Computed properties of In5GaAl2As6Sb2 (Pm)

This crystal was derived from In3AlP3Sb (R3m; itself made from InP by substitution) by replacing 16.7% of the In by Ga in an ordered pattern, then replacing P by As.

r2SCAN: meta-GGA DFT (VASP), gave the structure
PBEsol: plane-wave DFT (VASP), relaxed for itself
PET-MAD-S 1.6: machine-learned potential, relaxed for itself

Computing times, on virtual CPUs of a shared Intel Xeon server
Method | k-points | One run
r2SCAN (VASP) | 6×4×2 | 4.1 min on 12 CPUs
PBEsol (VASP) | 6×4×2 | 3 min on 8 CPUs
rSCAN (VASP) | 6×4×2 | 9 min on 12 CPUs
PET-MAD-S 1.6 | n/a | under 1 s on 1 CPU
One run is the wall time to compute the 16-atom cell from scratch, at fixed geometry with those k-points, plus any analysis of its bands, orbitals and charges, which differs between methods.

The crystal is monoclinic (Pm). Its primitive cell in fractional coordinates:
a, b, c = 4.281, 7.411, 14.271 Å; α, β, γ = 80.03°, 90°, 90°
Al 0.5 0.4973 0.0007
Al 0 0.002 0.9994
As 0.5 0.5444 0.8264
As 0 0.071 0.824
As 0 0.564 0.3046
As 0.5 0.0668 0.3028
As 0.5 0.8166 0.0488
As 0 0.3163 0.0508
Ga 0.5 0.2437 0.7693
In 0 0.7444 0.7668
In 0 0.4984 0.4918
In 0.5 0.0092 0.4892
In 0.5 0.7532 0.2392
In 0 0.2541 0.2388
Sb 0.5 0.3076 0.5794
Sb 0 0.8111 0.5678

Al has 4 As at 2.45 to 2.58 Å; Ga has 3 As at 2.50 to 2.55 and 1 Sb at 2.67 Å.

Property | r2SCAN | PBEsol | PET-MAD-S 1.6
Formation energy (eV/atom) | −0.352 | −0.180 | −0.352
Volume per atom (Å³) | 27.87 | 27.65 | 27.74
Bulk modulus (GPa) | n/a | n/a | 56

It has no band gap in r2SCAN. The tight-binding model GFN1-xTB has no result, as it failed a test of convergence.

At 0 K, PET-MAD-S 1.6 finds no imaginary vibration in a supercell of 32 atoms.